Monoclinic Ge7Si5 from first principles

The starting structure is that of Ge (Fd-3m), with 5/12 of the Ge replaced by Si in one ordered arrangement.

Structure relaxed by r2SCAN in our DFT code. Relaxed separately: PBEsol (our DFT code) and the machine-learned potential PET-OMat-S.

Computing times, on virtual CPUs of a shared Intel Xeon (Granite Rapids) server
Method | k-points | One run
r2SCAN (our DFT code) | 5×5×4 | 2.6 min on 2 CPUs
r2SCAN (GPAW) | 5×5×4 | not given
PBEsol (our DFT code) | 5×5×4 | 91 s on 2 CPUs
r2SCAN+rVV10 (our DFT code) | 5×5×4 | 2.1 min on 1 CPU
PET-OMat-S | n/a | under 1 s on 1 CPU
One run is the wall time to compute the 12-atom cell from scratch, at fixed geometry with those k-points, plus any analysis of its bands, orbitals and charges, which differs between methods.

The hardness isn't simulated, but is estimated as 0.151 times the shear modulus, by Teter's empirical rule. In tests on known covalent crystals, that was typically within 20% of the measured hardness, and at times 50% off. It leaves out the hardening of real samples by alloying, dopants and other defects.

The crystal is monoclinic, C2 (No. 5), with a = 12.451 Å, b = 5.566 Å, c = 7.872 Å, β = 108.4°. Its sites are Si 4c (0.3339, 0.085, 0.418), 4c (0.0001, 0.087, 0.249), 2a (0, 0.324, 0); Ge 4c (0.3361, 0.332, 0.171), 4c (0.1644, 0.578, 0.083), 4c (0.3335, 0.338, 0.664), 2b (0, 0.336, 1/2).

Property | Method and value
Formation energy (eV/atom) | r2SCAN gives 0.010, PBEsol gives 0.012, PET-OMat-S gives 0.019
Bulk modulus (GPa) | PBEsol gives 79, PET-OMat-S gives 70
Vickers hardness estimate (GPa) | PBEsol gives 8.4, PET-OMat-S gives 7.8
Shear modulus (GPa) | PBEsol gives 56, PET-OMat-S gives 52

At 0 K, PBEsol finds no imaginary vibration at the zone centre.